Relaxed structures: LuScSi

Biaxial strain was applied to LuScSi in the (001) plane. Positive strain is tensile. The atoms and the rest of the lattice relaxed, so that the only stress is the imposed one.

LuScSi (I4/mmm), relaxed in r2SCAN (VASP):
{"group": "I4/mmm", "cell": {"a": 4.16, "c": 15.087}, "sites": [["Lu", "4e", 0, 0, 0.1771], ["Sc", "4c", 0, 0.5, 0], ["Si", "4e", 0, 0, 0.3688]]}

LuScSi (I4/mmm), relaxed in rMS-RPBEl (VASP):
{"group": "I4/mmm", "cell": {"a": 4.175, "c": 15.134}, "sites": [["Lu", "4e", 0, 0, 0.1775], ["Sc", "4c", 0, 0.5, 0], ["Si", "4e", 0, 0, 0.3687]]}

LuScSi (I4/mmm), -1% biaxial strain in the (001) plane, relaxed in r2SCAN (VASP):
{"group": "I4/mmm", "cell": {"a": 4.118, "c": 15.143}, "sites": [["Lu", "4e", 0, 0, 0.1774], ["Sc", "4c", 0, 0.5, 0], ["Si", "4e", 0, 0, 0.3686]]}

LuScSi (I4/mmm), -1% biaxial strain in the (001) plane, relaxed in PBEsol (VASP):
{"group": "I4/mmm", "cell": {"a": 4.066, "c": 15.036}, "sites": [["Lu", "4e", 0, 0, 0.1777], ["Sc", "4c", 0, 0.5, 0], ["Si", "4e", 0, 0, 0.3685]]}

LuScSi (I4/mmm), -1% biaxial strain in the (001) plane, relaxed in rMS-RPBEl (VASP):
{"group": "I4/mmm", "cell": {"a": 4.132, "c": 15.18}, "sites": [["Lu", "4e", 0, 0, 0.1772], ["Sc", "4c", 0, 0.5, 0], ["Si", "4e", 0, 0, 0.3684]]}

LuScSi (I4/mmm), -2% biaxial strain in the (001) plane, relaxed in r2SCAN (VASP):
{"group": "I4/mmm", "cell": {"a": 4.077, "c": 15.204}, "sites": [["Lu", "4e", 0, 0, 0.1778], ["Sc", "4c", 0, 0.5, 0], ["Si", "4e", 0, 0, 0.3685]]}

LuScSi (I4/mmm), -2% biaxial strain in the (001) plane, relaxed in PBEsol (VASP):
{"group": "I4/mmm", "cell": {"a": 4.025, "c": 15.105}, "sites": [["Lu", "4e", 0, 0, 0.1782], ["Sc", "4c", 0, 0.5, 0], ["Si", "4e", 0, 0, 0.3682]]}

LuScSi (I4/mmm), -2% biaxial strain in the (001) plane, relaxed in rMS-RPBEl (VASP):
{"group": "I4/mmm", "cell": {"a": 4.091, "c": 15.241}, "sites": [["Lu", "4e", 0, 0, 0.1771], ["Sc", "4c", 0, 0.5, 0], ["Si", "4e", 0, 0, 0.3683]]}

LuScSi (I4/mmm), -3% biaxial strain in the (001) plane, relaxed in r2SCAN (VASP):
{"group": "I4/mmm", "cell": {"a": 4.035, "c": 15.273}, "sites": [["Lu", "4e", 0, 0, 0.1783], ["Sc", "4c", 0, 0.5, 0], ["Si", "4e", 0, 0, 0.3684]]}

LuScSi (I4/mmm), -3% biaxial strain in the (001) plane, relaxed in PBEsol (VASP):
{"group": "I4/mmm", "cell": {"a": 3.984, "c": 15.18}, "sites": [["Lu", "4e", 0, 0, 0.1787], ["Sc", "4c", 0, 0.5, 0], ["Si", "4e", 0, 0, 0.368]]}

LuScSi (I4/mmm), -3% biaxial strain in the (001) plane, relaxed in rMS-RPBEl (VASP):
{"group": "I4/mmm", "cell": {"a": 4.049, "c": 15.296}, "sites": [["Lu", "4e", 0, 0, 0.1773], ["Sc", "4c", 0, 0.5, 0], ["Si", "4e", 0, 0, 0.3681]]}

LuScSi (I4/mmm), -3% biaxial strain in the (001) plane, other dimensions held, relaxed in r2SCAN (VASP):
{"group": "I4/mmm", "cell": {"a": 4.035, "c": 15.085}, "sites": [["Lu", "4e", 0, 0, 0.1781], ["Sc", "4c", 0, 0.5, 0], ["Si", "4e", 0, 0, 0.3682]]}

LuScSi (I4/mmm), -3% biaxial strain in the (001) plane, other dimensions held, relaxed in PBEsol (VASP):
{"group": "I4/mmm", "cell": {"a": 3.984, "c": 14.971}, "sites": [["Lu", "4e", 0, 0, 0.1786], ["Sc", "4c", 0, 0.5, 0], ["Si", "4e", 0, 0, 0.3679]]}

LuScSi (I4/mmm), -3% biaxial strain in the (001) plane, other dimensions held, relaxed in rMS-RPBEl (VASP):
{"group": "I4/mmm", "cell": {"a": 4.049, "c": 15.135}, "sites": [["Lu", "4e", 0, 0, 0.1786], ["Sc", "4c", 0, 0.5, 0], ["Si", "4e", 0, 0, 0.3681]]}
